Relaxed structures: Pb4S2SeTe

One point defect at a time was put into Pb4S2SeTe: S-on-Se antisite; Pb-on-Te antisite; Pb interstitial. The perfect cell has 32 atoms. Its lattice was held, and the atoms relaxed.

Pb4S2SeTe (C2), relaxed in r2SCAN:
{"group": "C2", "cell": {"a": 8.762, "b": 8.977, "c": 7.53, "beta": 125.25}, "sites": [["Pb", "4c", 0.2282, 0.1455, 0.4751], ["Pb", "4c", 0.2377, 0.8853, 0.0084], ["S", "2a", 0, 0.1026, 0], ["S", "2b", 0, 0.3543, 0.5], ["Se", "2b", 0, 0.8695, 0.5], ["Te", "2a", 0, 0.6121, 0]]}

Pb4S2SeTe (C2), relaxed in PBEsol:
{"group": "C2", "cell": {"a": 8.673, "b": 8.744, "c": 7.45, "beta": 125.38}, "sites": [["Pb", "4c", 0.229, 0.1401, 0.474], ["Pb", "4c", 0.2417, 0.8815, 0.0111], ["S", "2a", 0, 0.1113, 0], ["S", "2b", 0, 0.362, 0.5], ["Se", "2b", 0, 0.8714, 0.5], ["Te", "2a", 0, 0.6123, 0]]}

Pb4S2SeTe (C2), relaxed in r2SCAN+rVV10:
{"group": "C2", "cell": {"a": 8.715, "b": 8.839, "c": 7.492, "beta": 125.28}, "sites": [["Pb", "4c", 0.2288, 0.1419, 0.4744], ["Pb", "4c", 0.2404, 0.883, 0.01], ["S", "2a", 0, 0.1081, 0], ["S", "2b", 0, 0.3589, 0.5], ["Se", "2b", 0, 0.8707, 0.5], ["Te", "2a", 0, 0.6126, 0]]}

A neutral S-on-Se antisite in Pb4S2SeTe (C2), 32-atom cell, relaxed in r2SCAN:
32
Lattice="0 8.9774 0 -8.7442 -4.4887 6.1247 8.7798 4.4887 6.1739" pbc="T T T"
Pb 0.004 1.365 2.929
S -2.158 3.183 3.078
S 2.199 3.286 3.081
S 2.199 7.661 3.081
Se -2.156 7.786 3.061
Pb -4.279 1.308 3.223
Pb 0.088 5.783 3.217
Pb 4.395 10.343 3.232
S -8.729 -3.559 6.131
Pb -6.415 -1.04 6.139
Pb 2.07 3.448 6.148
Pb -2.03 3.452 6.079
Pb 6.749 3.47 6.14
S 0.022 5.396 6.135
Te -4.363 5.491 6.132
Pb 2.35 7.941 6.106
Pb -2.315 -1.037 6.207
S -4.367 0.907 6.151
Te 0.018 1.003 6.154
Pb -6.696 3.453 6.181
Te 4.399 5.488 6.176
Pb 6.43 7.958 6.195
S 4.384 9.907 6.155
Pb -4.434 1.294 9.069
Pb -0.067 5.796 9.063
Pb 4.322 10.304 9.079
S 2.217 3.194 9.23
Se -2.189 3.298 9.225
S -2.188 7.672 9.208
Se 2.217 7.784 9.23
Pb 0.112 1.327 9.381
Te 0.035 5.488 12.284

A neutral S-on-Se antisite in Pb4S2SeTe (C2), 32-atom cell, relaxed in PBEsol:
32
Lattice="0 8.7441 0 -8.6613 -4.3721 6.0588 8.6842 4.3721 6.0899" pbc="T T T"
Pb 0 1.276 2.887
S -2.142 3.162 3.035
S 2.174 3.237 3.041
S 2.174 7.524 3.041
Se -2.128 7.613 3.031
Pb -4.254 1.224 3.195
Pb 0.087 5.568 3.185
Pb 4.348 10.02 3.196
Pb -2.039 3.33 6.006
Pb 2.299 7.703 6.012
Pb 6.65 12.089 6.029
S -8.65 -3.393 6.064
Pb -6.378 -1.045 6.056
Pb -2.275 -1.042 6.134
S -4.328 0.959 6.076
Te 0.012 0.978 6.081
Pb -6.613 3.331 6.129
Pb 2.065 3.327 6.085
S 0.015 5.331 6.065
Te 4.349 5.347 6.096
Te -4.325 5.35 6.06
Pb 6.382 7.717 6.143
S 4.337 9.723 6.077
Pb -0.06 5.596 8.945
Pb -4.401 1.196 8.956
Pb 4.282 9.995 8.957
Se -2.185 3.241 9.11
S 2.185 3.177 9.115
S -2.171 7.534 9.106
Se 2.185 7.612 9.115
Pb 0.088 1.251 9.273
Te 0.022 5.347 12.135

A neutral S-on-Se antisite in Pb4S2SeTe (C2), 32-atom cell, relaxed in r2SCAN+rVV10:
32
Lattice="0 8.8392 0 -8.6992 -4.4196 6.0946 8.7299 4.4196 6.1368" pbc="T T T"
Pb 0.003 1.309 2.906
Se -2.139 7.687 3.05
S -2.151 3.172 3.056
S 2.186 3.262 3.063
S 2.186 7.581 3.063
Pb -4.269 1.254 3.211
Pb 0.087 5.652 3.206
Pb 4.37 10.148 3.22
Pb -2.041 3.377 6.048
S -8.688 -3.457 6.099
Pb -6.399 -1.044 6.098
S -4.345 0.943 6.115
Te 0.016 0.992 6.12
Pb 2.073 3.375 6.123
Pb 6.691 3.393 6.086
Te -4.343 5.411 6.101
S 0.018 5.363 6.106
Te 4.373 5.407 6.138
Pb 2.318 7.798 6.062
S 4.361 9.802 6.122
Pb -2.285 -1.043 6.173
Pb -6.645 3.378 6.159
Pb 6.411 7.812 6.177
Pb -4.414 1.233 9.015
Pb -0.057 5.673 9.01
Pb 4.307 10.116 9.024
S 2.202 3.184 9.179
Se -2.188 3.268 9.171
S -2.175 7.591 9.165
Se 2.202 7.686 9.179
Pb 0.096 1.277 9.334
Te 0.03 5.407 12.219

A neutral Pb-on-Te antisite in Pb4S2SeTe (C2), 32-atom cell, relaxed in r2SCAN:
32
Lattice="0 8.9774 0 -8.7442 -4.4887 6.1247 8.7798 4.4887 6.1739" pbc="T T T"
Pb -0.072 1.276 2.894
S -2.154 3.148 3.04
Se 2.203 3.336 3.061
S 2.172 7.636 3.109
Se -2.185 7.824 3.089
Pb -4.276 1.317 3.207
Pb 4.483 10.308 3.212
Pb 0.09 5.764 3.256
Pb -6.319 -1.008 6.084
Te -8.721 1.007 6.128
S -4.363 1.004 6.137
Te -0.006 1.007 6.146
Pb -2.017 3.46 6.119
Pb -4.363 5.468 6.137
Pb 2.336 7.948 6.083
Pb 6.699 12.394 6.101
Pb -2.407 -1.008 6.19
Pb 2.099 3.417 6.222
Pb -6.71 3.46 6.155
S 0.079 5.38 6.161
S 8.718 5.38 6.162
Te 4.399 5.521 6.162
Pb 6.461 7.948 6.24
S 4.399 9.94 6.162
Pb -4.451 1.317 9.067
Pb -0.048 5.789 9.062
Pb 4.315 10.308 9.111
S 2.209 3.188 9.221
Se -2.148 3.31 9.198
S -2.156 7.677 9.227
Se 2.202 7.799 9.249
Pb 0.101 1.301 9.386

A neutral Pb-on-Te antisite in Pb4S2SeTe (C2), 32-atom cell, relaxed in PBEsol:
32
Lattice="0 8.7441 0 -8.6613 -4.3721 6.0588 8.6842 4.3721 6.0899" pbc="T T T"
Pb -0.056 1.204 2.864
S -2.13 3.138 3.023
Se 2.178 3.269 3.025
Se -2.167 7.641 3.05
S 2.141 7.51 3.051
Pb -4.254 1.248 3.181
Pb 0.068 5.576 3.21
Pb 4.429 10.004 3.184
Pb -6.265 -1.006 5.985
Pb -1.996 3.349 5.997
Pb 2.275 7.689 6.005
Pb 6.598 12.022 6.021
Pb -2.385 -1.006 6.148
Te -8.628 0.958 6.051
Te -0.022 0.958 6.082
S -4.325 1.055 6.067
Pb -6.654 3.349 6.136
Pb 2.097 3.277 6.143
Pb -4.325 5.296 6.067
S 0.101 5.312 6.075
S 8.595 5.312 6.089
Te 4.348 5.361 6.082
S 4.348 9.743 6.082
Pb 6.42 7.689 6.159
Pb -0.038 5.599 8.935
Pb -4.396 1.248 8.952
Pb 4.267 10.004 8.98
Se -2.137 3.25 9.094
S 2.176 3.189 9.111
S -2.142 7.561 9.112
Se 2.172 7.622 9.129
Pb 0.072 1.227 9.288

A neutral Pb-on-Te antisite in Pb4S2SeTe (C2), 32-atom cell, relaxed in r2SCAN+rVV10:
32
Lattice="0 8.8392 0 -8.6992 -4.4196 6.0946 8.7299 4.4196 6.1368" pbc="T T T"
Pb -0.061 1.228 2.882
S -2.145 3.143 3.037
Se 2.19 3.297 3.049
S 2.16 7.562 3.079
Se -2.174 7.717 3.067
Pb -4.269 1.264 3.195
Pb 0.077 5.647 3.234
Pb 4.451 10.113 3.197
Pb -6.304 -1.011 6.034
Pb 2.295 7.794 6.046
Te -8.668 0.992 6.093
S -4.342 1.034 6.105
Te -0.016 0.992 6.117
Pb -2.028 3.396 6.059
S 0.087 5.348 6.121
S 8.659 5.348 6.131
Pb -4.342 5.389 6.105
Te 4.373 5.435 6.126
S 4.373 9.824 6.126
Pb 6.644 12.177 6.067
Pb -2.38 -1.011 6.177
Pb 2.102 3.338 6.186
Pb -6.656 3.396 6.151
Pb 6.451 7.794 6.206
Pb -4.415 1.264 9.015
Pb -0.037 5.669 9.003
Pb 4.294 10.113 9.055
S 2.193 3.188 9.175
Se -2.142 3.276 9.155
S -2.147 7.608 9.172
Se 2.188 7.695 9.192
Pb 0.083 1.249 9.344

A neutral Pb interstitial in Pb4S2SeTe (C2), 32-atom cell, relaxed in r2SCAN:
33
Lattice="0 8.9774 0 -8.7442 -4.4887 6.1247 8.7798 4.4887 6.1739" pbc="T T T"
Pb 1.229 0.983 2.183
S -2.027 3.939 2.756
Se -2.249 7.613 2.808
Pb -4.585 0.893 3.241
Se 2.295 3.519 3.193
Pb 0.131 5.707 3.157
S 2.619 7.606 3.222
Pb -1.458 1.338 3.542
Pb -6.446 -1.02 6.026
Te -4.309 5.617 6.023
S 8.418 5.725 6.049
Pb 2.432 7.964 5.986
S 4.312 10.144 6.03
Pb -6.267 3.147 6.095
Pb 2.363 3.272 6.129
Pb 6.676 3.447 6.06
S -0.035 5.618 6.078
S -4.497 1 6.205
Te 0.095 1.105 6.183
Pb -1.958 3.584 6.155
Pb 6.638 7.927 6.172
Te 4.43 5.625 6.272
Pb -1.984 7.687 6.277
Pb 0.135 5.63 9.039
Pb 4.455 10.057 8.989
Pb -4.224 1.094 9.085
Se -2.048 3.4 9.072
S -2.01 7.632 9.076
S 2.165 3.274 9.34
Pb -4.042 5.62 9.285
Se 2.3 7.776 9.317
Pb 0.207 1.167 9.41
Te 0.089 5.658 12.204

A neutral Pb interstitial in Pb4S2SeTe (C2), 32-atom cell, relaxed in PBEsol:
33
Lattice="0 8.7441 0 -8.6613 -4.3721 6.0588 8.6842 4.3721 6.0899" pbc="T T T"
Pb 1.187 0.896 2.093
S -2.007 3.905 2.728
Se -2.225 7.415 2.842
Se 2.281 3.384 3.108
Pb 0.184 5.586 3.116
Pb -4.542 0.845 3.197
S 2.663 7.441 3.155
Pb -1.435 1.349 3.501
Pb -6.413 -1.029 5.97
Pb 6.554 3.302 5.98
Pb -1.963 3.46 6.041
Te -4.257 5.49 5.992
S 0.036 5.477 6.003
S 8.257 5.594 5.952
Pb 2.342 7.708 5.958
S 4.241 9.901 5.994
S -4.34 0.916 6.126
Te 0.117 1.1 6.116
Pb -6.14 3.05 6.076
Pb 2.276 3.277 6.092
Pb -1.99 7.551 6.146
Pb 6.519 7.796 6.063
Te 4.412 5.498 6.177
Pb 0.114 5.443 8.917
Pb 4.315 9.812 8.89
Pb -4.104 0.984 8.978
Se -2.031 3.278 8.966
S -1.977 7.529 9
S 2.122 3.218 9.171
Pb -4.068 5.447 9.212
Se 2.265 7.563 9.174
Pb 0.1 1.025 9.287
Te 0.114 5.541 12.064

A neutral Pb interstitial in Pb4S2SeTe (C2), 32-atom cell, relaxed in r2SCAN+rVV10:
33
Lattice="0 8.8392 0 -8.6992 -4.4196 6.0946 8.7299 4.4196 6.1368" pbc="T T T"
Pb 1.195 0.944 2.148
S -2.009 3.91 2.725
Se -2.248 7.505 2.813
Pb 0.152 5.647 3.135
Pb -4.563 0.86 3.239
Se 2.275 3.454 3.168
S 2.656 7.513 3.207
Pb -1.447 1.343 3.531
Pb -6.434 -1.037 6.006
Pb 6.607 3.355 6.017
Te -4.265 5.545 5.991
S 0.001 5.532 6.037
S 8.347 5.638 5.993
Pb 2.386 7.807 5.98
S 4.281 10.001 6.003
Te 0.123 1.103 6.147
Pb -6.207 3.111 6.098
Pb 2.317 3.281 6.12
Pb -1.965 3.498 6.1
Pb 6.585 7.843 6.107
S -4.424 0.962 6.194
Pb -1.984 7.614 6.219
Te 4.43 5.554 6.255
Pb 4.386 9.903 8.932
Se -2.041 3.334 9.014
Pb 0.131 5.513 8.979
S -1.985 7.573 9.032
Pb -4.157 1.026 9.05
Pb -4.07 5.507 9.243
Pb 0.145 1.064 9.347
S 2.141 3.236 9.273
Se 2.283 7.652 9.264
Te 0.112 5.589 12.135
